Relaxed structures: Hf3N4

In Hf3N4, one Hf atom in 12 was replaced by Li, Ni or Rh. All runs used one cell of 28 atoms, in which the atoms and the lattice relaxed.

Hf3N4 (I-43d), relaxed in BEEF-vdW (VASP):
{"group": "I-43d", "cell": {"a": 6.726}, "sites": [["Hf", "12b", 0, 0.25, 0.875], ["N", "16c", 0.0653, 0.4347, 0.5653]]}

Li substituting for Hf in Hf3N4 (I-43d), 1 in 12, spin-polarized, relaxed in PBEsol (our DFT code) (doubtful):
{"group": "P-4", "cell": {"a": 6.633, "c": 6.636}, "sites": [["Hf", "1b", 0, 0, 0.5], ["Hf", "2g", 0, 0.5, 0.2604], ["Hf", "4h", 0.1384, 0.7455, 0.8823], ["Hf", "4h", 0.2555, 0.3785, 0.6399], ["Li", "1c", 0.5, 0.5, 0], ["N", "4h", 0.067, 0.6802, 0.5615], ["N", "4h", 0.0717, 0.8188, 0.1969], ["N", "4h", 0.176, 0.428, 0.9531], ["N", "4h", 0.3137, 0.4241, 0.319]]}

Li substituting for Hf in Hf3N4 (I-43d), 1 in 12, spin-polarized, relaxed in BEEF-vdW (VASP) (doubtful):
{"group": "P-4", "cell": {"a": 6.707, "c": 6.705}, "sites": [["Hf", "1b", 0, 0, 0.5], ["Hf", "2g", 0, 0.5, 0.2623], ["Hf", "4h", 0.1408, 0.7456, 0.8831], ["Hf", "4h", 0.2554, 0.3793, 0.6402], ["Li", "1c", 0.5, 0.5, 0], ["N", "4h", 0.0633, 0.6833, 0.5658], ["N", "4h", 0.0688, 0.8147, 0.1944], ["N", "4h", 0.1791, 0.4316, 0.9513], ["N", "4h", 0.3111, 0.4272, 0.3224]]}

Li substituting for Hf in Hf3N4 (I-43d), 1 in 12, spin-polarized, relaxed in r2SCAN+rVV10 (our DFT code) (doubtful):
{"group": "P-4", "cell": {"a": 6.664, "c": 6.667}, "sites": [["Hf", "1b", 0, 0, 0.5], ["Hf", "2g", 0, 0.5, 0.262], ["Hf", "4h", 0.1403, 0.7457, 0.8829], ["Hf", "4h", 0.2556, 0.3793, 0.6403], ["Li", "1c", 0.5, 0.5, 0], ["N", "4h", 0.0639, 0.6827, 0.5651], ["N", "4h", 0.0693, 0.8152, 0.1948], ["N", "4h", 0.1779, 0.431, 0.9515], ["N", "4h", 0.3117, 0.4266, 0.3219]]}

Ni substituting for Hf in Hf3N4 (I-43d), 1 in 12, spin-polarized, relaxed in r2SCAN (our DFT code):
{"group": "P-4", "cell": {"a": 6.698, "c": 6.71}, "sites": [["Hf", "1b", 0, 0, 0.5], ["Hf", "2g", 0, 0.5, 0.2651], ["Hf", "4h", 0.1506, 0.7523, 0.8817], ["Hf", "4h", 0.254, 0.3796, 0.6393], ["N", "4h", 0.0599, 0.686, 0.572], ["N", "4h", 0.0705, 0.8106, 0.1915], ["N", "4h", 0.1971, 0.4466, 0.959], ["N", "4h", 0.3087, 0.4304, 0.3279], ["Ni", "1c", 0.5, 0.5, 0]]}

Ni substituting for Hf in Hf3N4 (I-43d), 1 in 12, spin-polarized, relaxed in PBEsol (our DFT code):
{"group": "P-4", "cell": {"a": 6.629, "c": 6.676}, "sites": [["Hf", "1b", 0, 0, 0.5], ["Hf", "2g", 0, 0.5, 0.2644], ["Hf", "4h", 0.146, 0.752, 0.8806], ["Hf", "4h", 0.2548, 0.3804, 0.6399], ["N", "4h", 0.0636, 0.6819, 0.5671], ["N", "4h", 0.0745, 0.816, 0.1946], ["N", "4h", 0.1927, 0.4447, 0.9625], ["N", "4h", 0.3119, 0.4256, 0.3247], ["Ni", "1c", 0.5, 0.5, 0]]}

Ni substituting for Hf in Hf3N4 (I-43d), 1 in 12, spin-polarized, relaxed in BEEF-vdW (VASP):
{"group": "P-4", "cell": {"a": 6.722, "c": 6.732}, "sites": [["Hf", "1b", 0, 0, 0.5], ["Hf", "2g", 0, 0.5, 0.2656], ["Hf", "4h", 0.1505, 0.7526, 0.8816], ["Hf", "4h", 0.2545, 0.3799, 0.6404], ["N", "4h", 0.0595, 0.6857, 0.5722], ["N", "4h", 0.071, 0.8114, 0.1918], ["N", "4h", 0.1939, 0.4464, 0.9592], ["N", "4h", 0.3085, 0.4295, 0.3283], ["Ni", "1c", 0.5, 0.5, 0]]}

Ni substituting for Hf in Hf3N4 (I-43d), 1 in 12, spin-polarized, relaxed in r2SCAN+rVV10 (our DFT code):
{"group": "P-4", "cell": {"a": 6.669, "c": 6.697}, "sites": [["Hf", "1b", 0, 0, 0.5], ["Hf", "2g", 0, 0.5, 0.2642], ["Hf", "4h", 0.1482, 0.7521, 0.8812], ["Hf", "4h", 0.2542, 0.3798, 0.639], ["N", "4h", 0.0611, 0.6848, 0.5702], ["N", "4h", 0.0716, 0.8125, 0.1924], ["N", "4h", 0.1951, 0.4456, 0.9595], ["N", "4h", 0.3098, 0.4291, 0.3266], ["Ni", "1c", 0.5, 0.5, 0]]}

Ni substituting for Hf in Hf3N4 (I-43d), 1 in 12, spin-polarized, relaxed in HSE06 (our DFT code):
{"group": "P-4", "cell": {"a": 6.68, "c": 6.712}, "sites": [["Hf", "1b", 0, 0, 0.5], ["Hf", "2g", 0, 0.5, 0.2638], ["Hf", "4h", 0.1478, 0.752, 0.881], ["Hf", "4h", 0.2538, 0.3794, 0.6377], ["N", "4h", 0.062, 0.6848, 0.5699], ["N", "4h", 0.0712, 0.8123, 0.1924], ["N", "4h", 0.1938, 0.4455, 0.959], ["N", "4h", 0.3099, 0.4293, 0.3266], ["Ni", "1c", 0.5, 0.5, 0]]}

Ni substituting for Hf in Hf3N4 (I-43d), 1 in 12, spin-polarized, relaxed in PBE0-1/3 (our DFT code):
{"group": "P-4", "cell": {"a": 6.678, "c": 6.694}, "sites": [["Hf", "1b", 0, 0, 0.5], ["Hf", "2g", 0, 0.5, 0.2622], ["Hf", "4h", 0.1466, 0.7533, 0.8791], ["Hf", "4h", 0.2532, 0.3794, 0.6357], ["N", "4h", 0.0612, 0.6859, 0.5693], ["N", "4h", 0.0711, 0.8121, 0.1908], ["N", "4h", 0.1908, 0.4457, 0.9583], ["N", "4h", 0.3096, 0.4308, 0.3249], ["Ni", "1c", 0.5, 0.5, 0]]}

Rh substituting for Hf in Hf3N4 (I-43d), 1 in 12, relaxed in r2SCAN (our DFT code) (doubtful: the result may have an error that comes from the set-up or the analysis):
28
Lattice="0 0 6.6335 -6.8093 0.2141 0 0.2161 -6.8207 0" pbc="T T T"
Hf -1.524 -2.696 0.09
Hf -5.189 -0.502 0.09
Rh -3.249 -5.009 0.249
N -3.648 -2.915 0.483
N -3.065 -0.283 0.483
N -5.35 -5.381 1.206
N -1.148 -4.638 1.206
Hf -0.845 -6.685 1.671
Hf -5.653 -3.334 1.671
N -1.287 -2.046 2.103
N -5.427 -1.152 2.103
Hf -3.357 -1.599 2.512
N -2.685 -6.36 3.048
N -3.812 -3.659 3.048
Hf -4.759 -5.845 3.25
Hf -1.739 -4.174 3.25
N -0.118 -6.435 3.714
N -6.38 -3.583 3.714
Hf 0.048 -1.706 4.076
N -2.068 -2.137 4.635
N -4.646 -1.061 4.635
Hf -4.285 -3.116 5.062
Hf -2.429 -0.082 5.062
N -4.598 -5.3 5.358
N -1.9 -4.719 5.358
Hf 0.156 -5.116 5.722
N -6.225 -2.778 6.255
N -0.489 -0.42 6.255

Rh substituting for Hf in Hf3N4 (I-43d), 1 in 12, relaxed in PBEsol (our DFT code) (doubtful: the result may have an error that comes from the set-up or the analysis):
28
Lattice="0 0 6.6695 -6.6274 0.0392 0 0.0392 -6.6908 0" pbc="T T T"
Hf -1.626 -2.588 0.048
Hf -4.994 -0.72 0.048
Rh -3.29 -5 0.359
N -3.695 -2.875 0.529
N -2.925 -0.433 0.529
N -5.36 -5.393 1.17
N -1.221 -4.606 1.17
Hf -0.917 -6.677 1.665
Hf -5.664 -3.322 1.665
N -1.209 -2.143 2.143
N -5.411 -1.166 2.143
Hf -3.31 -1.654 2.583
N -2.782 -6.287 3.02
N -3.799 -3.712 3.02
Hf -4.862 -5.773 3.242
Hf -1.719 -4.226 3.242
N -0.375 -6.233 3.776
N -6.206 -3.766 3.776
Hf 0.004 -1.674 4.147
N -2.089 -2.103 4.612
N -4.531 -1.205 4.612
Hf -4.171 -3.272 5.065
Hf -2.449 -0.036 5.065
N -4.516 -5.478 5.438
N -2.065 -4.521 5.438
Hf 0.023 -5.019 5.796
N -6.133 -2.867 6.236
N -0.486 -0.441 6.236

Rh substituting for Hf in Hf3N4 (I-43d), 1 in 12, relaxed in BEEF-vdW (VASP) (doubtful: the result may have an error that comes from the set-up or the analysis):
28
Lattice="0 0 6.6706 -6.8038 0.1567 0 0.1582 -6.829 0" pbc="T T T"
Hf -1.572 -2.701 0.078
Hf -5.165 -0.559 0.078
Rh -3.289 -5.044 0.281
N -3.695 -2.914 0.494
N -3.042 -0.346 0.494
N -5.398 -5.419 1.203
N -1.181 -4.67 1.203
Hf -0.9 -6.736 1.672
Hf -5.679 -3.352 1.672
N -1.282 -2.09 2.12
N -5.455 -1.17 2.12
Hf -3.369 -1.63 2.554
N -2.751 -6.391 3.06
N -3.828 -3.698 3.06
Hf -4.835 -5.874 3.258
Hf -1.744 -4.215 3.258
N -0.202 -6.426 3.736
N -6.377 -3.662 3.736
Hf 0.033 -1.708 4.112
N -2.082 -2.136 4.654
N -4.655 -1.124 4.654
Hf -4.299 -3.191 5.086
Hf -2.438 -0.069 5.086
N -4.629 -5.389 5.39
N -1.95 -4.699 5.39
Hf 0.112 -5.123 5.779
N -6.255 -2.836 6.28
N -0.483 -0.424 6.28

Rh substituting for Hf in Hf3N4 (I-43d), 1 in 12, relaxed in r2SCAN+rVV10 (our DFT code) (doubtful: the result may have an error that comes from the set-up or the analysis):
28
Lattice="0 0 6.6693 -6.6978 0.0903 0 0.0908 -6.747 0" pbc="T T T"
Hf -1.6 -2.635 0.063
Hf -5.064 -0.651 0.063
Rh -3.287 -5.016 0.312
N -3.689 -2.901 0.504
N -2.976 -0.384 0.504
N -5.365 -5.399 1.193
N -1.209 -4.633 1.193
Hf -0.911 -6.694 1.665
Hf -5.663 -3.338 1.665
N -1.249 -2.11 2.128
N -5.416 -1.175 2.128
Hf -3.332 -1.643 2.572
N -2.775 -6.334 3.044
N -3.799 -3.699 3.044
Hf -4.848 -5.811 3.249
Hf -1.726 -4.221 3.249
N -0.296 -6.319 3.753
N -6.278 -3.713 3.753
Hf 0.017 -1.688 4.127
N -2.077 -2.108 4.639
N -4.588 -1.177 4.639
Hf -4.222 -3.235 5.071
Hf -2.442 -0.05 5.071
N -4.567 -5.43 5.414
N -2.007 -4.603 5.414
Hf 0.062 -5.061 5.79
N -6.186 -2.86 6.263
N -0.479 -0.426 6.263

Rh substituting for Hf in Hf3N4 (I-43d), 1 in 12, relaxed in HSE06 (our DFT code) (doubtful: the result may have an error that comes from the set-up or the analysis):
28
Lattice="0 0 6.6554 -6.7429 0.1362 0 0.1373 -6.7775 0" pbc="T T T"
Hf -1.575 -2.665 0.073
Hf -5.112 -0.59 0.073
Rh -3.275 -5.016 0.287
N -3.673 -2.912 0.492
N -3.013 -0.342 0.492
N -5.355 -5.395 1.198
N -1.194 -4.637 1.198
Hf -0.898 -6.689 1.663
Hf -5.652 -3.343 1.663
N -1.264 -2.086 2.12
N -5.422 -1.168 2.12
Hf -3.343 -1.627 2.552
N -2.744 -6.347 3.046
N -3.805 -3.685 3.046
Hf -4.819 -5.83 3.254
Hf -1.731 -4.202 3.254
N -0.237 -6.363 3.74
N -6.313 -3.669 3.74
Hf 0.028 -1.695 4.102
N -2.075 -2.122 4.633
N -4.612 -1.132 4.633
Hf -4.253 -3.193 5.068
Hf -2.434 -0.062 5.068
N -4.579 -5.38 5.401
N -1.971 -4.652 5.401
Hf 0.097 -5.084 5.764
N -6.204 -2.831 6.258
N -0.482 -0.423 6.258
